Relaxed structures: Zr2Co2Ag

Biaxial strain was applied to Zr2Co2Ag in the (001) plane. Positive strain is tensile. Indices refer to the conventional cell of the ordered crystal (Immm). The atoms and the rest of the lattice relaxed, so that the only stress is the imposed one.

Zr2Co2Ag (Immm), spin-polarized, relaxed in HSEsol:
{"group": "Immm", "cell": {"a": 4.23, "b": 5.355, "c": 7.234}, "sites": [["Ag", "2b", 0, 0.5, 0.5], ["Co", "4g", 0, 0.2964, 0], ["Zr", "4i", 0, 0, 0.2883]]}

Zr2Co2Ag (Immm), spin-polarized, relaxed in HSE06 (doubtful: it relaxed to a cell whose proportions differ from the given one's by over 8%):
{"group": "Immm", "cell": {"a": 4.074, "b": 5.727, "c": 7.551}, "sites": [["Ag", "2b", 0, 0.5, 0.5], ["Co", "4g", 0, 0.3019, 0], ["Zr", "4i", 0, 0, 0.2952]]}

Zr2Co2Ag (Immm), -1.5% biaxial strain in the (001) plane, spin-polarized, relaxed in r2SCAN:
{"group": "Immm", "cell": {"a": 4.198, "b": 5.198, "c": 7.475}, "sites": [["Ag", "2b", 0, 0.5, 0.5], ["Co", "4g", 0, 0.2917, 0], ["Zr", "4i", 0, 0, 0.2889]]}

Zr2Co2Ag (Immm), -1.5% biaxial strain in the (001) plane, spin-polarized, relaxed in PBEsol:
{"group": "Immm", "cell": {"a": 4.091, "b": 5.177, "c": 7.429}, "sites": [["Ag", "2b", 0, 0.5, 0.5], ["Co", "4g", 0, 0.2906, 0], ["Zr", "4i", 0, 0, 0.2893]]}

Zr2Co2Ag (Immm), -1.5% biaxial strain in the (001) plane, spin-polarized, relaxed in HSE06 (doubtful):
{"group": "Immm", "cell": {"a": 4.014, "b": 5.64, "c": 7.669}, "sites": [["Ag", "2b", 0, 0.5, 0.5], ["Co", "4g", 0, 0.3, 0], ["Zr", "4i", 0, 0, 0.2963]]}

Zr2Co2Ag (Immm), -0.75% biaxial strain in the (001) plane, spin-polarized, relaxed in r2SCAN:
{"group": "Immm", "cell": {"a": 4.23, "b": 5.238, "c": 7.418}, "sites": [["Ag", "2b", 0, 0.5, 0.5], ["Co", "4g", 0, 0.2925, 0], ["Zr", "4i", 0, 0, 0.2885]]}

Zr2Co2Ag (Immm), -0.75% biaxial strain in the (001) plane, spin-polarized, relaxed in PBEsol:
{"group": "Immm", "cell": {"a": 4.122, "b": 5.217, "c": 7.367}, "sites": [["Ag", "2b", 0, 0.5, 0.5], ["Co", "4g", 0, 0.2911, 0], ["Zr", "4i", 0, 0, 0.289]]}

Zr2Co2Ag (Immm), -0.75% biaxial strain in the (001) plane, spin-polarized, relaxed in HSE06 (doubtful: it relaxed to a cell whose proportions differ from the given one's by over 8%):
{"group": "Immm", "cell": {"a": 4.045, "b": 5.683, "c": 7.608}, "sites": [["Ag", "2b", 0, 0.5, 0.5], ["Co", "4g", 0, 0.3009, 0], ["Zr", "4i", 0, 0, 0.2957]]}

Zr2Co2Ag (Immm), +0.75% biaxial strain in the (001) plane, spin-polarized, relaxed in r2SCAN:
{"group": "Immm", "cell": {"a": 4.294, "b": 5.317, "c": 7.304}, "sites": [["Ag", "2b", 0, 0.5, 0.5], ["Co", "4g", 0, 0.2943, 0], ["Zr", "4i", 0, 0, 0.2877]]}

Zr2Co2Ag (Immm), +0.75% biaxial strain in the (001) plane, spin-polarized, relaxed in PBEsol:
{"group": "Immm", "cell": {"a": 4.185, "b": 5.295, "c": 7.248}, "sites": [["Ag", "2b", 0, 0.5, 0.5], ["Co", "4g", 0, 0.2928, 0], ["Zr", "4i", 0, 0, 0.2882]]}

Zr2Co2Ag (Immm), +0.75% biaxial strain in the (001) plane, spin-polarized, relaxed in HSE06 (doubtful: it relaxed to a cell whose proportions differ from the given one's by over 8%):
{"group": "Immm", "cell": {"a": 4.106, "b": 5.769, "c": 7.482}, "sites": [["Ag", "2b", 0, 0.5, 0.5], ["Co", "4g", 0, 0.3031, 0], ["Zr", "4i", 0, 0, 0.2943]]}

Zr2Co2Ag (Immm), +1.5% biaxial strain in the (001) plane, spin-polarized, relaxed in r2SCAN:
{"group": "Immm", "cell": {"a": 4.326, "b": 5.357, "c": 7.248}, "sites": [["Ag", "2b", 0, 0.5, 0.5], ["Co", "4g", 0, 0.2954, 0], ["Zr", "4i", 0, 0, 0.2873]]}

Zr2Co2Ag (Immm), +1.5% biaxial strain in the (001) plane, spin-polarized, relaxed in PBEsol:
{"group": "Immm", "cell": {"a": 4.216, "b": 5.335, "c": 7.19}, "sites": [["Ag", "2b", 0, 0.5, 0.5], ["Co", "4g", 0, 0.2938, 0], ["Zr", "4i", 0, 0, 0.2877]]}

Zr2Co2Ag (Immm), +1.5% biaxial strain in the (001) plane, spin-polarized, relaxed in HSEsol:
{"group": "Immm", "cell": {"a": 4.294, "b": 5.432, "c": 7.135}, "sites": [["Ag", "2b", 0, 0.5, 0.5], ["Co", "4g", 0, 0.2986, 0], ["Zr", "4i", 0, 0, 0.2881]]}

Zr2Co2Ag (Immm), +1.5% biaxial strain in the (001) plane, spin-polarized, relaxed in HSE06 (doubtful):
{"group": "Immm", "cell": {"a": 4.137, "b": 5.812, "c": 7.413}, "sites": [["Ag", "2b", 0, 0.5, 0.5], ["Co", "4g", 0, 0.3045, 0], ["Zr", "4i", 0, 0, 0.2934]]}

Zr2Co2Ag (Immm), +1.5% biaxial strain in the (001) plane, other dimensions held, spin-polarized, relaxed in r2SCAN:
{"group": "Immm", "cell": {"a": 4.326, "b": 5.357, "c": 7.36}, "sites": [["Ag", "2b", 0, 0.5, 0.5], ["Co", "4g", 0, 0.2949, 0], ["Zr", "4i", 0, 0, 0.2874]]}

Zr2Co2Ag (Immm), +1.5% biaxial strain in the (001) plane, other dimensions held, spin-polarized, relaxed in PBEsol:
{"group": "Immm", "cell": {"a": 4.216, "b": 5.335, "c": 7.307}, "sites": [["Ag", "2b", 0, 0.5, 0.5], ["Co", "4g", 0, 0.2938, 0], ["Zr", "4i", 0, 0, 0.2875]]}

Zr2Co2Ag (Immm), +1.5% biaxial strain in the (001) plane, other dimensions held, spin-polarized, relaxed in HSE06 (doubtful: it relaxed to a cell whose proportions differ from the given one's by over 8%):
{"group": "Immm", "cell": {"a": 4.137, "b": 5.812, "c": 7.549}, "sites": [["Ag", "2b", 0, 0.5, 0.5], ["Co", "4g", 0, 0.3033, 0], ["Zr", "4i", 0, 0, 0.2949]]}
